Ca3La3CdPb (R-3m)

This crystal was derived from Ca3Pb (Pm-3m) by making a 1 + 1 superlattice of Ca and La (111) planes, then replacing 50% of the Pb by Cd in an ordered pattern.

Method
The geometry is from PBEsol (420 eV cutoff) under symmetry constraints. Values from the machine-learned potential SevenNet-l3i5 and r2SCAN follow a separate relaxation.

Computing times, on virtual CPUs of a shared Intel Xeon (Granite Rapids) server
Method | k-points | One run
PBEsol | 6×6×6 | 28 s on 1 CPU
r2SCAN | 6×6×6 | 70 s on 1 CPU
SevenNet-l3i5 | n/a | under 1 s on 1 CPU
One run is the wall time to compute the 8-atom cell from scratch, at fixed geometry with those k-points, plus any analysis of its bands, orbitals and charges, which differs between methods.

A machine-learned potential finds that this structure, once disturbed, distorts and gains at least 7 meV per atom. The density of states is a broadened average over interpolated bands, and can be 20% or more from the value at the Fermi level itself.

Structure
The crystal is trigonal (R-3m). Its primitive cell in extended XYZ format, in Å:
8
Lattice="0 4.0143 5.9745 -3.4765 -2.0071 5.9745 3.4765 -2.0071 5.9745" pbc="T T T"
La 1.738 1.004 5.974
La -1.738 1.004 5.974
La 0 -2.007 5.974
Ca -1.738 -1.004 2.987
Ca 1.738 -1.004 2.987
Ca 0 2.007 2.987
Cd 0 0 0
Pb 0 0 8.962

Properties
Property | PBEsol | SevenNet-l3i5 | r2SCAN
Formation energy (eV/atom) | −0.224 | −0.256 | −0.275
Volume per atom (Å³) | 31.27 | 33.27 | 32.99
Bulk modulus (GPa) | 33 | 28 | 31
Density of states within 0.4 eV of E_F (states/eV per atom) | 1.05 | n/a | 0.93
Shear modulus (GPa) | 19 | 13 | 19
Debye temperature from elasticity (K) | 191 | 160 | 193

It has no band gap in PBEsol.

Stability
At 0 K, PBEsol finds it unstable, with imaginary vibration at the zone centre (down to 48i cm⁻¹).